Relaxed structures: La2OS2

In La2OS2, a fraction x of the S atoms was replaced by Te. Every composition used one cell of 10 atoms with 4 of these sites, and the atoms and the lattice relaxed.

La2OS2 (Ibam), relaxed in SCAN+rVV10 (VASP):
{"group": "Ibam", "cell": {"a": 6.432, "b": 11.696, "c": 5.917}, "sites": [["La", "8j", 0.2101, 0.1084, 0.5], ["O", "4a", 0, 0, 0.25], ["S", "8j", 0.1661, 0.3547, 0.5]]}

La4O2TeS3 (Cm), relaxed in PBEsol (our DFT code):
{"group": "Cm", "cell": {"a": 13.442, "b": 5.965, "c": 6.568, "beta": 118.36}, "sites": [["La", "2a", 0.0934, 0.5, 0.86], ["La", "2a", 0.117, 0, 0.3178], ["La", "2a", 0.3907, 0.5, 0.7105], ["La", "2a", 0.3965, 0, 0.1039], ["O", "4b", 0.003, 0.2487, 0.0026], ["S", "2a", 0.142, 0.5, 0.4754], ["S", "2a", 0.1473, 0, 0.8052], ["S", "2a", 0.3569, 0, 0.5261], ["Te", "2a", 0.35, 0.5, 0.1961]]}

La2OTeS (Ima2), relaxed in PBEsol (our DFT code):
{"group": "Ima2", "cell": {"a": 6.127, "b": 12.157, "c": 6.595}, "sites": [["La", "4b", 0.25, 0.1156, 0.0535], ["La", "4b", 0.25, 0.5938, 0.9487], ["O", "4a", 0, 0, 0.2497], ["S", "4b", 0.25, 0.1443, 0.5793], ["Te", "4b", 0.25, 0.6479, 0.4187]]}

La2OTeS (Ima2), relaxed in SCAN+rVV10 (VASP):
{"group": "Ima2", "cell": {"a": 6.171, "b": 12.228, "c": 6.712}, "sites": [["La", "4b", 0.25, 0.1153, 0.0581], ["La", "4b", 0.25, 0.5935, 0.9484], ["O", "4a", 0, 0, 0.2516], ["S", "4b", 0.25, 0.145, 0.5762], ["Te", "4b", 0.25, 0.6467, 0.4157]]}

La4O2Te3S (Cm), relaxed in PBEsol (our DFT code):
{"group": "Cm", "cell": {"a": 14.162, "b": 6.17, "c": 6.716, "beta": 117.93}, "sites": [["La", "2a", 0.0872, 0.5, 0.8878], ["La", "2a", 0.1161, 0, 0.2861], ["La", "2a", 0.3974, 0.5, 0.7121], ["La", "2a", 0.4004, 0, 0.122], ["O", "4b", 0.4976, 0.2524, 0.0001], ["S", "2a", 0.3603, 0, 0.5247], ["Te", "2a", 0.1478, 0.5, 0.4763], ["Te", "2a", 0.1481, 0, 0.808], ["Te", "2a", 0.3475, 0.5, 0.183]]}

La2OTe2 (Ibam), relaxed in r2SCAN (our DFT code):
{"group": "Ibam", "cell": {"a": 6.9, "b": 13.036, "c": 6.336}, "sites": [["La", "8j", 0.1869, 0.0993, 0.5], ["O", "4a", 0, 0, 0.25], ["Te", "8j", 0.1715, 0.3524, 0.5]]}

La2OTe2 (Ibam), relaxed in SCAN+rVV10 (VASP):
{"group": "Ibam", "cell": {"a": 6.855, "b": 13.003, "c": 6.311}, "sites": [["La", "8j", 0.1865, 0.0994, 0.5], ["O", "4a", 0, 0, 0.25], ["Te", "8j", 0.1714, 0.352, 0.5]]}
